Relaxed structures: MoAl5

In MoAl5, one Al atom in 40 (site 3 of 3) was replaced by Mg or Pd. All runs used one cell of 48 atoms, in which the atoms and the lattice relaxed.

MoAl5 (P6322), relaxed in r2SCAN+D3(BJ)-ATM:
{"group": "P6_322", "cell": {"a": 4.855, "c": 8.798}, "sites": [["Al", "2b", 0, 0, 0.25], ["Al", "2d", "1/3", "2/3", 0.75], ["Al", "6g", 0, 0.3368, 0.5], ["Mo", "2c", "1/3", "2/3", 0.25]]}

Mg substituting for Al (site 3 of 3) in MoAl5 (P6322), 1 in 40, relaxed in r2SCAN:
{"group": "C2", "cell": {"a": 16.887, "b": 9.759, "c": 8.863, "beta": 90.19}, "sites": [["Al", "2a", 0, 0.1664, 0], ["Al", "2b", 0, 0.3307, 0.5], ["Al", "2b", 0, 0.8321, 0.5], ["Al", "4c", 0.0003, 0.9987, 0.7502], ["Al", "4c", 0.0006, 0.499, 0.7484], ["Al", "4c", 0.0831, 0.2496, 0.2499], ["Al", "4c", 0.0832, 0.7508, 0.2506], ["Al", "4c", 0.084, 0.4131, 0.9998], ["Al", "4c", 0.084, 0.0837, 0.4999], ["Al", "4c", 0.0842, 0.5847, 0.4993], ["Al", "4c", 0.0849, 0.915, 0.9986], ["Al", "4c", 0.1656, 0.1654, 0.9995], ["Al", "4c", 0.1657, 0.3347, 0.5001], ["Al", "4c", 0.1661, 0.501, 0.7501], ["Al", "4c", 0.1663, 0.6666, 0.9987], ["Al", "4c", 0.1663, 0.8351, 0.4987], ["Al", "4c", 0.1673, 0.0002, 0.7495], ["Al", "4c", 0.2494, 0.4184, 0.9999], ["Al", "4c", 0.2495, 0.2512, 0.2505], ["Al", "4c", 0.2497, 0.5824, 0.5004], ["Al", "4c", 0.2499, 0.2503, 0.7501], ["Mg", "2a", 0, 0.665, 0], ["Mo", "4c", 0.0837, 0.2489, 0.7487], ["Mo", "4c", 0.0856, 0.7524, 0.7443], ["Mo", "4c", 0.1662, 0.501, 0.2498], ["Mo", "4c", 0.1668, 0.0009, 0.2499]]}

Mg substituting for Al (site 3 of 3) in MoAl5 (P6322), 1 in 40, relaxed in PBEsol:
{"group": "C2", "cell": {"a": 16.904, "b": 9.767, "c": 8.854, "beta": 90.2}, "sites": [["Al", "2a", 0, 0.1669, 0], ["Al", "2b", 0, 0.3302, 0.5], ["Al", "2b", 0, 0.8316, 0.5], ["Al", "4c", 0.0003, 0.9988, 0.7502], ["Al", "4c", 0.0006, 0.4991, 0.7484], ["Al", "4c", 0.0831, 0.7506, 0.2505], ["Al", "4c", 0.0831, 0.2497, 0.2498], ["Al", "4c", 0.0842, 0.4131, 0.9997], ["Al", "4c", 0.0843, 0.084, 0.4999], ["Al", "4c", 0.0845, 0.585, 0.4993], ["Al", "4c", 0.0851, 0.9145, 0.9986], ["Al", "4c", 0.1653, 0.1652, 0.9995], ["Al", "4c", 0.1655, 0.3349, 0.5001], ["Al", "4c", 0.1659, 0.6664, 0.9987], ["Al", "4c", 0.166, 0.8353, 0.4986], ["Al", "4c", 0.1662, 0.501, 0.75], ["Al", "4c", 0.1673, 0.0001, 0.7495], ["Al", "4c", 0.2494, 0.419, 0.9999], ["Al", "4c", 0.2495, 0.2511, 0.2505], ["Al", "4c", 0.2497, 0.5818, 0.5004], ["Al", "4c", 0.25, 0.2502, 0.7501], ["Mg", "2a", 0, 0.6652, 0], ["Mo", "4c", 0.0837, 0.249, 0.7488], ["Mo", "4c", 0.0857, 0.7524, 0.7442], ["Mo", "4c", 0.1663, 0.501, 0.2498], ["Mo", "4c", 0.1668, 0.0009, 0.2498]]}

Mg substituting for Al (site 3 of 3) in MoAl5 (P6322), 1 in 40, relaxed in r2SCAN+D3(BJ)-ATM:
{"group": "C2", "cell": {"a": 16.82, "b": 9.72, "c": 8.833, "beta": 90.18}, "sites": [["Al", "2a", 0, 0.1663, 0], ["Al", "2b", 0, 0.3309, 0.5], ["Al", "2b", 0, 0.8322, 0.5], ["Al", "4c", 0.0003, 0.9988, 0.7502], ["Al", "4c", 0.0006, 0.499, 0.7484], ["Al", "4c", 0.0831, 0.2496, 0.2499], ["Al", "4c", 0.0831, 0.7507, 0.2506], ["Al", "4c", 0.084, 0.4132, 0.9998], ["Al", "4c", 0.084, 0.0836, 0.4999], ["Al", "4c", 0.0841, 0.5846, 0.4993], ["Al", "4c", 0.0848, 0.9151, 0.9986], ["Al", "4c", 0.1657, 0.1655, 0.9995], ["Al", "4c", 0.1658, 0.3346, 0.5], ["Al", "4c", 0.1661, 0.5009, 0.7501], ["Al", "4c", 0.1663, 0.6666, 0.9987], ["Al", "4c", 0.1663, 0.835, 0.4987], ["Al", "4c", 0.1673, 0.0002, 0.7495], ["Al", "4c", 0.2494, 0.4182, 0.9999], ["Al", "4c", 0.2495, 0.2511, 0.2505], ["Al", "4c", 0.2497, 0.5825, 0.5004], ["Al", "4c", 0.25, 0.2503, 0.7501], ["Mg", "2a", 0, 0.665, 0], ["Mo", "4c", 0.0837, 0.2489, 0.7488], ["Mo", "4c", 0.0856, 0.7523, 0.7444], ["Mo", "4c", 0.1662, 0.501, 0.2498], ["Mo", "4c", 0.1668, 0.0009, 0.2498]]}

Mg substituting for Al (site 3 of 3) in MoAl5 (P6322), 1 in 40, relaxed in HSE06:
{"group": "C2", "cell": {"a": 16.907, "b": 9.769, "c": 8.854, "beta": 90.2}, "sites": [["Al", "2a", 0, 0.1669, 0], ["Al", "2b", 0, 0.3301, 0.5], ["Al", "2b", 0, 0.8316, 0.5], ["Al", "4c", 0.0003, 0.9988, 0.7502], ["Al", "4c", 0.0006, 0.4991, 0.7484], ["Al", "4c", 0.0831, 0.7506, 0.2505], ["Al", "4c", 0.0831, 0.2496, 0.2498], ["Al", "4c", 0.0842, 0.413, 0.9997], ["Al", "4c", 0.0843, 0.0841, 0.4999], ["Al", "4c", 0.0846, 0.5851, 0.4993], ["Al", "4c", 0.0851, 0.9144, 0.9986], ["Al", "4c", 0.1653, 0.1651, 0.9995], ["Al", "4c", 0.1655, 0.3349, 0.5], ["Al", "4c", 0.1658, 0.6664, 0.9987], ["Al", "4c", 0.1659, 0.8354, 0.4986], ["Al", "4c", 0.1662, 0.501, 0.75], ["Al", "4c", 0.1673, 0.0001, 0.7495], ["Al", "4c", 0.2493, 0.4191, 0.9998], ["Al", "4c", 0.2495, 0.2512, 0.2505], ["Al", "4c", 0.2497, 0.5818, 0.5004], ["Al", "4c", 0.25, 0.2502, 0.7501], ["Mg", "2a", 0, 0.6652, 0], ["Mo", "4c", 0.0837, 0.249, 0.7487], ["Mo", "4c", 0.0857, 0.7525, 0.7442], ["Mo", "4c", 0.1663, 0.501, 0.2498], ["Mo", "4c", 0.1668, 0.0009, 0.2499]]}

Pd substituting for Al (site 3 of 3) in MoAl5 (P6322), 1 in 40, relaxed in r2SCAN:
{"group": "C2", "cell": {"a": 16.853, "b": 9.702, "c": 8.874, "beta": 90.68}, "sites": [["Al", "2a", 0, 0.1658, 0], ["Al", "2b", 0, 0.3344, 0.5], ["Al", "2b", 0, 0.8327, 0.5], ["Al", "4c", 0.0008, 0.0005, 0.7494], ["Al", "4c", 0.0026, 0.504, 0.7517], ["Al", "4c", 0.0786, 0.7486, 0.2434], ["Al", "4c", 0.0811, 0.9086, 0.9953], ["Al", "4c", 0.0824, 0.2527, 0.249], ["Al", "4c", 0.0837, 0.5838, 0.4972], ["Al", "4c", 0.0837, 0.0839, 0.4999], ["Al", "4c", 0.0838, 0.4189, 0.9989], ["Al", "4c", 0.1618, 0.6651, 0.9948], ["Al", "4c", 0.1655, 0.1653, 0.9998], ["Al", "4c", 0.1664, 0.3339, 0.5009], ["Al", "4c", 0.1667, 0.8342, 0.4943], ["Al", "4c", 0.1672, 0.9997, 0.7491], ["Al", "4c", 0.168, 0.5001, 0.7488], ["Al", "4c", 0.2482, 0.7487, 0.2466], ["Al", "4c", 0.2491, 0.251, 0.2505], ["Al", "4c", 0.2498, 0.5836, 0.501], ["Al", "4c", 0.2499, 0.9172, 0.9994], ["Mo", "4c", 0.0838, 0.2507, 0.7495], ["Mo", "4c", 0.0882, 0.7537, 0.7371], ["Mo", "4c", 0.165, 0.9994, 0.248], ["Mo", "4c", 0.167, 0.5009, 0.2507], ["Pd", "2a", 0, 0.6577, 0]]}

Pd substituting for Al (site 3 of 3) in MoAl5 (P6322), 1 in 40, relaxed in PBEsol:
{"group": "C2", "cell": {"a": 16.865, "b": 9.71, "c": 8.864, "beta": 90.68}, "sites": [["Al", "2a", 0, 0.1667, 0], ["Al", "2b", 0, 0.3342, 0.5], ["Al", "2b", 0, 0.8321, 0.5], ["Al", "4c", 0.0007, 0.0007, 0.7493], ["Al", "4c", 0.0027, 0.5045, 0.7521], ["Al", "4c", 0.0783, 0.7485, 0.2432], ["Al", "4c", 0.081, 0.9079, 0.9954], ["Al", "4c", 0.0823, 0.253, 0.249], ["Al", "4c", 0.0839, 0.0845, 0.4997], ["Al", "4c", 0.084, 0.584, 0.4972], ["Al", "4c", 0.0841, 0.4189, 0.9988], ["Al", "4c", 0.1611, 0.6646, 0.9946], ["Al", "4c", 0.1652, 0.165, 0.9998], ["Al", "4c", 0.1662, 0.3341, 0.5009], ["Al", "4c", 0.1664, 0.8344, 0.4942], ["Al", "4c", 0.1671, 0.9996, 0.7492], ["Al", "4c", 0.1681, 0.4999, 0.7487], ["Al", "4c", 0.2481, 0.7485, 0.2463], ["Al", "4c", 0.2492, 0.2509, 0.2503], ["Al", "4c", 0.2498, 0.9178, 0.9995], ["Al", "4c", 0.2499, 0.583, 0.5008], ["Mo", "4c", 0.0838, 0.2508, 0.7496], ["Mo", "4c", 0.0881, 0.7536, 0.7373], ["Mo", "4c", 0.165, 0.9994, 0.248], ["Mo", "4c", 0.167, 0.5009, 0.2506], ["Pd", "2a", 0, 0.6582, 0]]}

Pd substituting for Al (site 3 of 3) in MoAl5 (P6322), 1 in 40, relaxed in r2SCAN+D3(BJ)-ATM:
{"group": "C2", "cell": {"a": 16.795, "b": 9.665, "c": 8.84, "beta": 90.71}, "sites": [["Al", "2a", 0, 0.1657, 0], ["Al", "2b", 0, 0.3345, 0.5], ["Al", "2b", 0, 0.8326, 0.5], ["Al", "4c", 0.0008, 0.0005, 0.7493], ["Al", "4c", 0.0027, 0.5042, 0.7517], ["Al", "4c", 0.0785, 0.7488, 0.2432], ["Al", "4c", 0.0814, 0.909, 0.9946], ["Al", "4c", 0.0823, 0.2527, 0.249], ["Al", "4c", 0.0836, 0.5837, 0.4969], ["Al", "4c", 0.0837, 0.0838, 0.4999], ["Al", "4c", 0.0838, 0.419, 0.9989], ["Al", "4c", 0.1619, 0.6651, 0.9949], ["Al", "4c", 0.1655, 0.1652, 0.9997], ["Al", "4c", 0.1664, 0.3338, 0.5009], ["Al", "4c", 0.1668, 0.8342, 0.4941], ["Al", "4c", 0.1673, 0.9998, 0.7489], ["Al", "4c", 0.168, 0.5, 0.7488], ["Al", "4c", 0.2482, 0.7487, 0.2466], ["Al", "4c", 0.249, 0.251, 0.2504], ["Al", "4c", 0.2497, 0.5837, 0.5011], ["Al", "4c", 0.2499, 0.9171, 0.9993], ["Mo", "4c", 0.0839, 0.2507, 0.7495], ["Mo", "4c", 0.0884, 0.7533, 0.7368], ["Mo", "4c", 0.1649, 0.9994, 0.2479], ["Mo", "4c", 0.167, 0.5009, 0.2507], ["Pd", "2a", 0, 0.6584, 0]]}

Pd substituting for Al (site 3 of 3) in MoAl5 (P6322), 1 in 40, relaxed in HSE06:
{"group": "C2", "cell": {"a": 16.872, "b": 9.712, "c": 8.866, "beta": 90.7}, "sites": [["Al", "2a", 0, 0.166, 0], ["Al", "2b", 0, 0.3346, 0.5], ["Al", "2b", 0, 0.8323, 0.5], ["Al", "4c", 0.0007, 0.0007, 0.7492], ["Al", "4c", 0.0028, 0.5047, 0.7525], ["Al", "4c", 0.0781, 0.7483, 0.2428], ["Al", "4c", 0.0809, 0.9073, 0.9948], ["Al", "4c", 0.0823, 0.2532, 0.249], ["Al", "4c", 0.0837, 0.0843, 0.4998], ["Al", "4c", 0.0838, 0.4191, 0.9988], ["Al", "4c", 0.084, 0.5839, 0.4971], ["Al", "4c", 0.1609, 0.6645, 0.9942], ["Al", "4c", 0.1652, 0.1651, 0.9998], ["Al", "4c", 0.1663, 0.334, 0.501], ["Al", "4c", 0.1665, 0.8345, 0.4938], ["Al", "4c", 0.1671, 0.9995, 0.7492], ["Al", "4c", 0.1681, 0.4999, 0.7487], ["Al", "4c", 0.248, 0.7484, 0.246], ["Al", "4c", 0.2492, 0.2512, 0.2504], ["Al", "4c", 0.2498, 0.5835, 0.501], ["Al", "4c", 0.25, 0.4177, 0.0005], ["Mo", "4c", 0.0838, 0.2506, 0.7494], ["Mo", "4c", 0.0884, 0.754, 0.7362], ["Mo", "4c", 0.165, 0.9995, 0.248], ["Mo", "4c", 0.1673, 0.5009, 0.251], ["Pd", "2a", 0, 0.6573, 0]]}
